Relaxed structures: Pb5ZnSe3Te3

In Pb5ZnSe3Te3, every Zn atom was replaced by Mg, Cd or Hg. Each began in the structure of Pb5ZnSe3Te3, and the atoms and the lattice relaxed within its symmetry.

Pb5ZnSe3Te3 (P3m1), unstable to distortion according to a learned potential, relaxed in HSE06 (VASP):
{"group": "P3m1", "cell": {"a": 4.384, "c": 22.11}, "sites": [["Pb", "1a", 0, 0, 0.0772], ["Pb", "1b", "1/3", "2/3", 0.26], ["Pb", "1b", "1/3", "2/3", 0.7512], ["Pb", "1c", "2/3", "1/3", 0.4424], ["Pb", "1c", "2/3", "1/3", 0.9143], ["Se", "1a", 0, 0, 0.8203], ["Se", "1b", "1/3", "2/3", 0.5118], ["Se", "1b", "1/3", "2/3", 0.984], ["Te", "1a", 0, 0, 0.3406], ["Te", "1c", "2/3", "1/3", 0.1581], ["Te", "1c", "2/3", "1/3", 0.6445], ["Zn", "1a", 0, 0, 0.5956]]}

Pb5ZnSe3Te3 (P3m1), unstable to distortion according to a learned potential, relaxed in PBEsol (VASP):
{"group": "P3m1", "cell": {"a": 4.341, "c": 21.356}, "sites": [["Pb", "1a", 0, 0, 0.0724], ["Pb", "1b", "1/3", "2/3", 0.2569], ["Pb", "1b", "1/3", "2/3", 0.7471], ["Pb", "1c", "2/3", "1/3", 0.4407], ["Pb", "1c", "2/3", "1/3", 0.9094], ["Se", "1a", 0, 0, 0.8241], ["Se", "1b", "1/3", "2/3", 0.5189], ["Se", "1b", "1/3", "2/3", 0.9877], ["Te", "1a", 0, 0, 0.3456], ["Te", "1c", "2/3", "1/3", 0.1614], ["Te", "1c", "2/3", "1/3", 0.6484], ["Zn", "1a", 0, 0, 0.5873]]}

Pb5ZnSe3Te3 (P3m1), unstable to distortion according to a learned potential, relaxed in r2SCAN (VASP):
{"group": "P3m1", "cell": {"a": 4.39, "c": 22.209}, "sites": [["Pb", "1a", 0, 0, 0.0769], ["Pb", "1b", "1/3", "2/3", 0.2601], ["Pb", "1b", "1/3", "2/3", 0.7513], ["Pb", "1c", "2/3", "1/3", 0.4427], ["Pb", "1c", "2/3", "1/3", 0.9141], ["Se", "1a", 0, 0, 0.8202], ["Se", "1b", "1/3", "2/3", 0.5119], ["Se", "1b", "1/3", "2/3", 0.9835], ["Te", "1a", 0, 0, 0.3407], ["Te", "1c", "2/3", "1/3", 0.1577], ["Te", "1c", "2/3", "1/3", 0.6443], ["Zn", "1a", 0, 0, 0.5966]]}

Pb5MgSe3Te3 (P3m1), relaxed in HSE06 (VASP):
{"group": "P3m1", "cell": {"a": 4.401, "c": 21.749}, "sites": [["Mg", "1a", 0, 0, 0.5797], ["Pb", "1a", 0, 0, 0.07], ["Pb", "1b", "1/3", "2/3", 0.2518], ["Pb", "1b", "1/3", "2/3", 0.7476], ["Pb", "1c", "2/3", "1/3", 0.4335], ["Pb", "1c", "2/3", "1/3", 0.9086], ["Se", "1a", 0, 0, 0.8305], ["Se", "1b", "1/3", "2/3", 0.5197], ["Se", "1b", "1/3", "2/3", 0.9926], ["Te", "1a", 0, 0, 0.3452], ["Te", "1c", "2/3", "1/3", 0.1637], ["Te", "1c", "2/3", "1/3", 0.6571]]}

Pb5MgSe3Te3 (P3m1), relaxed in PBEsol (VASP):
{"group": "P3m1", "cell": {"a": 4.364, "c": 21.478}, "sites": [["Mg", "1a", 0, 0, 0.5805], ["Pb", "1a", 0, 0, 0.0699], ["Pb", "1b", "1/3", "2/3", 0.2522], ["Pb", "1b", "1/3", "2/3", 0.7489], ["Pb", "1c", "2/3", "1/3", 0.4341], ["Pb", "1c", "2/3", "1/3", 0.9092], ["Se", "1a", 0, 0, 0.8302], ["Se", "1b", "1/3", "2/3", 0.519], ["Se", "1b", "1/3", "2/3", 0.9917], ["Te", "1a", 0, 0, 0.3446], ["Te", "1c", "2/3", "1/3", 0.1627], ["Te", "1c", "2/3", "1/3", 0.6571]]}

Pb5MgSe3Te3 (P3m1), relaxed in r2SCAN (VASP):
{"group": "P3m1", "cell": {"a": 4.411, "c": 21.825}, "sites": [["Mg", "1a", 0, 0, 0.5799], ["Pb", "1a", 0, 0, 0.0697], ["Pb", "1b", "1/3", "2/3", 0.2516], ["Pb", "1b", "1/3", "2/3", 0.748], ["Pb", "1c", "2/3", "1/3", 0.4334], ["Pb", "1c", "2/3", "1/3", 0.9086], ["Se", "1a", 0, 0, 0.8307], ["Se", "1b", "1/3", "2/3", 0.5198], ["Se", "1b", "1/3", "2/3", 0.9924], ["Te", "1a", 0, 0, 0.345], ["Te", "1c", "2/3", "1/3", 0.1633], ["Te", "1c", "2/3", "1/3", 0.6574]]}

Pb5CdSe3Te3 (P3m1), relaxed in HSE06 (VASP):
{"group": "P3m1", "cell": {"a": 4.431, "c": 21.669}, "sites": [["Cd", "1a", 0, 0, 0.5827], ["Pb", "1a", 0, 0, 0.0716], ["Pb", "1b", "1/3", "2/3", 0.2527], ["Pb", "1b", "1/3", "2/3", 0.7509], ["Pb", "1c", "2/3", "1/3", 0.4336], ["Pb", "1c", "2/3", "1/3", 0.911], ["Se", "1a", 0, 0, 0.8299], ["Se", "1b", "1/3", "2/3", 0.5139], ["Se", "1b", "1/3", "2/3", 0.9912], ["Te", "1a", 0, 0, 0.3426], ["Te", "1c", "2/3", "1/3", 0.1618], ["Te", "1c", "2/3", "1/3", 0.6582]]}

Pb5CdSe3Te3 (P3m1), relaxed in PBEsol (VASP):
{"group": "P3m1", "cell": {"a": 4.386, "c": 21.4}, "sites": [["Cd", "1a", 0, 0, 0.5823], ["Pb", "1a", 0, 0, 0.0706], ["Pb", "1b", "1/3", "2/3", 0.2526], ["Pb", "1b", "1/3", "2/3", 0.7507], ["Pb", "1c", "2/3", "1/3", 0.434], ["Pb", "1c", "2/3", "1/3", 0.9103], ["Se", "1a", 0, 0, 0.8302], ["Se", "1b", "1/3", "2/3", 0.5149], ["Se", "1b", "1/3", "2/3", 0.9912], ["Te", "1a", 0, 0, 0.3433], ["Te", "1c", "2/3", "1/3", 0.1618], ["Te", "1c", "2/3", "1/3", 0.6582]]}

Pb5CdSe3Te3 (P3m1), relaxed in r2SCAN (VASP):
{"group": "P3m1", "cell": {"a": 4.441, "c": 21.719}, "sites": [["Cd", "1a", 0, 0, 0.5827], ["Pb", "1a", 0, 0, 0.0712], ["Pb", "1b", "1/3", "2/3", 0.2526], ["Pb", "1b", "1/3", "2/3", 0.7509], ["Pb", "1c", "2/3", "1/3", 0.4337], ["Pb", "1c", "2/3", "1/3", 0.9108], ["Se", "1a", 0, 0, 0.8302], ["Se", "1b", "1/3", "2/3", 0.5141], ["Se", "1b", "1/3", "2/3", 0.9911], ["Te", "1a", 0, 0, 0.3427], ["Te", "1c", "2/3", "1/3", 0.1616], ["Te", "1c", "2/3", "1/3", 0.6584]]}

Pb5HgSe3Te3 (P3m1), unstable to distortion according to a learned potential, relaxed in HSE06 (VASP):
{"group": "P3m1", "cell": {"a": 4.447, "c": 21.813}, "sites": [["Hg", "1a", 0, 0, 0.5901], ["Pb", "1a", 0, 0, 0.0754], ["Pb", "1b", "1/3", "2/3", 0.2564], ["Pb", "1b", "1/3", "2/3", 0.754], ["Pb", "1c", "2/3", "1/3", 0.4373], ["Pb", "1c", "2/3", "1/3", 0.9147], ["Se", "1a", 0, 0, 0.8252], ["Se", "1b", "1/3", "2/3", 0.5079], ["Se", "1b", "1/3", "2/3", 0.9867], ["Te", "1a", 0, 0, 0.3391], ["Te", "1c", "2/3", "1/3", 0.1585], ["Te", "1c", "2/3", "1/3", 0.6546]]}

Pb5HgSe3Te3 (P3m1), unstable to distortion according to a learned potential, relaxed in PBEsol (VASP):
{"group": "P3m1", "cell": {"a": 4.399, "c": 21.335}, "sites": [["Hg", "1a", 0, 0, 0.584], ["Pb", "1a", 0, 0, 0.0712], ["Pb", "1b", "1/3", "2/3", 0.2533], ["Pb", "1b", "1/3", "2/3", 0.7514], ["Pb", "1c", "2/3", "1/3", 0.4349], ["Pb", "1c", "2/3", "1/3", 0.9108], ["Se", "1a", 0, 0, 0.8297], ["Se", "1b", "1/3", "2/3", 0.5121], ["Se", "1b", "1/3", "2/3", 0.9904], ["Te", "1a", 0, 0, 0.3425], ["Te", "1c", "2/3", "1/3", 0.1611], ["Te", "1c", "2/3", "1/3", 0.6586]]}

Pb5HgSe3Te3 (P3m1), unstable to distortion according to a learned potential, relaxed in r2SCAN (VASP):
{"group": "P3m1", "cell": {"a": 4.459, "c": 21.769}, "sites": [["Hg", "1a", 0, 0, 0.5887], ["Pb", "1a", 0, 0, 0.074], ["Pb", "1b", "1/3", "2/3", 0.2555], ["Pb", "1b", "1/3", "2/3", 0.7536], ["Pb", "1c", "2/3", "1/3", 0.4367], ["Pb", "1c", "2/3", "1/3", 0.9136], ["Se", "1a", 0, 0, 0.8268], ["Se", "1b", "1/3", "2/3", 0.5086], ["Se", "1b", "1/3", "2/3", 0.9874], ["Te", "1a", 0, 0, 0.3398], ["Te", "1c", "2/3", "1/3", 0.1587], ["Te", "1c", "2/3", "1/3", 0.6566]]}

Pb5CdSe3Te3 (P3m1), held on the lattice of Pb5ZnSe3Te3, relaxed in HSE06 (VASP):
{"group": "P3m1", "cell": {"a": 4.384, "c": 22.111}, "sites": [["Cd", "1a", 0, 0, 0.5816], ["Pb", "1a", 0, 0, 0.0713], ["Pb", "1b", "1/3", "2/3", 0.2521], ["Pb", "1b", "1/3", "2/3", 0.7501], ["Pb", "1c", "2/3", "1/3", 0.4327], ["Pb", "1c", "2/3", "1/3", 0.9106], ["Se", "1a", 0, 0, 0.8307], ["Se", "1b", "1/3", "2/3", 0.5145], ["Se", "1b", "1/3", "2/3", 0.9921], ["Te", "1a", 0, 0, 0.343], ["Te", "1c", "2/3", "1/3", 0.1625], ["Te", "1c", "2/3", "1/3", 0.6588]]}

Pb5CdSe3Te3 (P3m1), held on the lattice of Pb5ZnSe3Te3, relaxed in PBEsol (VASP):
{"group": "P3m1", "cell": {"a": 4.341, "c": 21.359}, "sites": [["Cd", "1a", 0, 0, 0.582], ["Pb", "1a", 0, 0, 0.0705], ["Pb", "1b", "1/3", "2/3", 0.2525], ["Pb", "1b", "1/3", "2/3", 0.7506], ["Pb", "1c", "2/3", "1/3", 0.434], ["Pb", "1c", "2/3", "1/3", 0.9102], ["Se", "1a", 0, 0, 0.8303], ["Se", "1b", "1/3", "2/3", 0.5151], ["Se", "1b", "1/3", "2/3", 0.9913], ["Te", "1a", 0, 0, 0.3434], ["Te", "1c", "2/3", "1/3", 0.1619], ["Te", "1c", "2/3", "1/3", 0.6583]]}

Pb5CdSe3Te3 (P3m1), held on the lattice of Pb5ZnSe3Te3, relaxed in r2SCAN (VASP):
{"group": "P3m1", "cell": {"a": 4.39, "c": 22.186}, "sites": [["Cd", "1a", 0, 0, 0.5819], ["Pb", "1a", 0, 0, 0.071], ["Pb", "1b", "1/3", "2/3", 0.2522], ["Pb", "1b", "1/3", "2/3", 0.7503], ["Pb", "1c", "2/3", "1/3", 0.4331], ["Pb", "1c", "2/3", "1/3", 0.9105], ["Se", "1a", 0, 0, 0.8307], ["Se", "1b", "1/3", "2/3", 0.5146], ["Se", "1b", "1/3", "2/3", 0.9917], ["Te", "1a", 0, 0, 0.343], ["Te", "1c", "2/3", "1/3", 0.1622], ["Te", "1c", "2/3", "1/3", 0.6588]]}
